Relaxed structures: BaCaS2

In BaCaS2, one Ca atom in 8 was replaced by Na, Y or Pb. All runs used one cell of 32 atoms, in which the atoms and the lattice relaxed.

BaCaS2 (P63/mmc), relaxed in vdW-DF3-opt2 (Quantum ESPRESSO):
{"group": "P6_3/mmc", "cell": {"a": 4.181, "c": 14.185}, "sites": [["Ba", "2d", "1/3", "2/3", 0.75], ["Ca", "2a", 0, 0, 0], ["S", "4f", "1/3", "2/3", 0.1105]]}

BaCaS2 (P63/mmc), relaxed in r2SCAN+SOC (our DFT code):
{"group": "P6_3/mmc", "cell": {"a": 4.217, "c": 14.301}, "sites": [["Ba", "2d", "1/3", "2/3", 0.75], ["Ca", "2a", 0, 0, 0], ["S", "4f", "1/3", "2/3", 0.1107]]}

Na substituting for Ca in BaCaS2 (P63/mmc), 1 in 8, relaxed in r2SCAN (our DFT code):
{"group": "P-3m1", "cell": {"a": 8.494, "c": 14.156}, "sites": [["Ba", "2d", "1/3", "2/3", 0.7492], ["Ba", "6i", 0.1657, 0.3315, 0.2467], ["Ca", "1b", 0, 0, 0.5], ["Ca", "3e", 0, 0.5, 0], ["Ca", "3f", 0, 0.5, 0.5], ["Na", "1a", 0, 0, 0], ["S", "2d", "1/3", "2/3", 0.1104], ["S", "2d", "1/3", "2/3", 0.3885], ["S", "6i", 0.1659, 0.3318, 0.6097], ["S", "6i", 0.171, 0.3419, 0.8873]]}

Na substituting for Ca in BaCaS2 (P63/mmc), 1 in 8, relaxed in PBEsol (our DFT code):
{"group": "P-3m1", "cell": {"a": 8.386, "c": 13.948}, "sites": [["Ba", "2d", "1/3", "2/3", 0.7487], ["Ba", "6i", 0.1658, 0.3315, 0.2468], ["Ca", "1b", 0, 0, 0.5], ["Ca", "3e", 0, 0.5, 0], ["Ca", "3f", 0, 0.5, 0.5], ["Na", "1a", 0, 0, 0], ["S", "2d", "1/3", "2/3", 0.1107], ["S", "2d", "1/3", "2/3", 0.3881], ["S", "6i", 0.1658, 0.3317, 0.61], ["S", "6i", 0.1712, 0.3424, 0.8868]]}

Na substituting for Ca in BaCaS2 (P63/mmc), 1 in 8, relaxed in vdW-DF3-opt2 (Quantum ESPRESSO):
{"group": "P-3m1", "cell": {"a": 8.421, "c": 14.039}, "sites": [["Ba", "2d", "1/3", "2/3", 0.7488], ["Ba", "6i", 0.1658, 0.3315, 0.2468], ["Ca", "1b", 0, 0, 0.5], ["Ca", "3e", 0, 0.5, 0], ["Ca", "3f", 0, 0.5, 0.5], ["Na", "1a", 0, 0, 0], ["S", "2d", "1/3", "2/3", 0.1102], ["S", "2d", "1/3", "2/3", 0.3887], ["S", "6i", 0.1659, 0.3318, 0.6095], ["S", "6i", 0.1709, 0.3419, 0.8876]]}

Na substituting for Ca in BaCaS2 (P63/mmc), 1 in 8, relaxed in r2SCAN+SOC (our DFT code):
{"group": "P-3m1", "cell": {"a": 8.49, "c": 14.164}, "sites": [["Ba", "2d", "1/3", "2/3", 0.749], ["Ba", "6i", 0.1657, 0.3315, 0.2467], ["Ca", "1b", 0, 0, 0.5], ["Ca", "3e", 0, 0.5, 0], ["Ca", "3f", 0, 0.5, 0.5], ["Na", "1a", 0, 0, 0], ["S", "2d", "1/3", "2/3", 0.1104], ["S", "2d", "1/3", "2/3", 0.3885], ["S", "6i", 0.1659, 0.3319, 0.6097], ["S", "6i", 0.171, 0.3421, 0.8872]]}

Y substituting for Ca in BaCaS2 (P63/mmc), 1 in 8, relaxed in r2SCAN (our DFT code):
{"group": "P-3m1", "cell": {"a": 8.396, "c": 14.301}, "sites": [["Ba", "2d", "1/3", "2/3", 0.7505], ["Ba", "6i", 0.1674, 0.3347, 0.2517], ["Ca", "1b", 0, 0, 0.5], ["Ca", "3e", 0, 0.5, 0], ["Ca", "3f", 0, 0.5, 0.5], ["S", "2d", "1/3", "2/3", 0.1095], ["S", "2d", "1/3", "2/3", 0.3903], ["S", "6i", 0.1621, 0.3243, 0.8926], ["S", "6i", 0.1672, 0.3344, 0.6113], ["Y", "1a", 0, 0, 0]]}

Y substituting for Ca in BaCaS2 (P63/mmc), 1 in 8, relaxed in PBEsol (our DFT code):
{"group": "P-3m1", "cell": {"a": 8.286, "c": 14.09}, "sites": [["Ba", "2d", "1/3", "2/3", 0.7505], ["Ba", "6i", 0.1673, 0.3347, 0.2516], ["Ca", "1b", 0, 0, 0.5], ["Ca", "3e", 0, 0.5, 0], ["Ca", "3f", 0, 0.5, 0.5], ["S", "2d", "1/3", "2/3", 0.1098], ["S", "2d", "1/3", "2/3", 0.3899], ["S", "6i", 0.1622, 0.3244, 0.8922], ["S", "6i", 0.1672, 0.3344, 0.6116], ["Y", "1a", 0, 0, 0]]}

Y substituting for Ca in BaCaS2 (P63/mmc), 1 in 8, relaxed in vdW-DF3-opt2 (Quantum ESPRESSO):
{"group": "P-3m1", "cell": {"a": 8.323, "c": 14.186}, "sites": [["Ba", "2d", "1/3", "2/3", 0.7505], ["Ba", "6i", 0.1674, 0.3347, 0.2517], ["Ca", "1b", 0, 0, 0.5], ["Ca", "3e", 0, 0.5, 0], ["Ca", "3f", 0, 0.5, 0.5], ["S", "2d", "1/3", "2/3", 0.1094], ["S", "2d", "1/3", "2/3", 0.3904], ["S", "6i", 0.1626, 0.3252, 0.8925], ["S", "6i", 0.1672, 0.3344, 0.611], ["Y", "1a", 0, 0, 0]]}

Y substituting for Ca in BaCaS2 (P63/mmc), 1 in 8, relaxed in r2SCAN+SOC (our DFT code):
{"group": "P-3m1", "cell": {"a": 8.395, "c": 14.299}, "sites": [["Ba", "2d", "1/3", "2/3", 0.7506], ["Ba", "6i", 0.1674, 0.3347, 0.2517], ["Ca", "1b", 0, 0, 0.5], ["Ca", "3e", 0, 0.5, 0], ["Ca", "3f", 0, 0.5, 0.5], ["S", "2d", "1/3", "2/3", 0.1095], ["S", "2d", "1/3", "2/3", 0.3903], ["S", "6i", 0.1622, 0.3243, 0.8926], ["S", "6i", 0.1672, 0.3345, 0.6113], ["Y", "1a", 0, 0, 0]]}

Pb substituting for Ca in BaCaS2 (P63/mmc), 1 in 8, relaxed in r2SCAN (our DFT code):
{"group": "P-3m1", "cell": {"a": 8.469, "c": 14.331}, "sites": [["Ba", "2d", "1/3", "2/3", 0.746], ["Ba", "6i", 0.1667, 0.3334, 0.25], ["Ca", "1b", 0, 0, 0.5], ["Ca", "3e", 0, 0.5, 0], ["Ca", "3f", 0, 0.5, 0.5], ["Pb", "1a", 0, 0, 0], ["S", "2d", "1/3", "2/3", 0.1108], ["S", "2d", "1/3", "2/3", 0.3889], ["S", "6i", 0.1661, 0.3322, 0.6099], ["S", "6i", 0.171, 0.3421, 0.8864]]}

Pb substituting for Ca in BaCaS2 (P63/mmc), 1 in 8, relaxed in PBEsol (our DFT code):
{"group": "P-3m1", "cell": {"a": 8.358, "c": 14.123}, "sites": [["Ba", "2d", "1/3", "2/3", 0.7457], ["Ba", "6i", 0.1667, 0.3334, 0.25], ["Ca", "1b", 0, 0, 0.5], ["Ca", "3e", 0, 0.5, 0], ["Ca", "3f", 0, 0.5, 0.5], ["Pb", "1a", 0, 0, 0], ["S", "2d", "1/3", "2/3", 0.1111], ["S", "2d", "1/3", "2/3", 0.3886], ["S", "6i", 0.166, 0.332, 0.6102], ["S", "6i", 0.1712, 0.3424, 0.8859]]}

Pb substituting for Ca in BaCaS2 (P63/mmc), 1 in 8, relaxed in vdW-DF3-opt2 (Quantum ESPRESSO):
{"group": "P-3m1", "cell": {"a": 8.395, "c": 14.213}, "sites": [["Ba", "2d", "1/3", "2/3", 0.7454], ["Ba", "6i", 0.1667, 0.3333, 0.2499], ["Ca", "1b", 0, 0, 0.5], ["Ca", "3e", 0, 0.5, 0], ["Ca", "3f", 0, 0.5, 0.5], ["Pb", "1a", 0, 0, 0], ["S", "2d", "1/3", "2/3", 0.1105], ["S", "2d", "1/3", "2/3", 0.3891], ["S", "6i", 0.166, 0.332, 0.6097], ["S", "6i", 0.1714, 0.3429, 0.8863]]}

Pb substituting for Ca in BaCaS2 (P63/mmc), 1 in 8, relaxed in r2SCAN+SOC (our DFT code):
{"group": "P-3m1", "cell": {"a": 8.467, "c": 14.327}, "sites": [["Ba", "2d", "1/3", "2/3", 0.7459], ["Ba", "6i", 0.1667, 0.3333, 0.2499], ["Ca", "1b", 0, 0, 0.5], ["Ca", "3e", 0, 0.5, 0], ["Ca", "3f", 0, 0.5, 0.5], ["Pb", "1a", 0, 0, 0], ["S", "2d", "1/3", "2/3", 0.1108], ["S", "2d", "1/3", "2/3", 0.3889], ["S", "6i", 0.1661, 0.3322, 0.61], ["S", "6i", 0.1711, 0.3422, 0.8864]]}
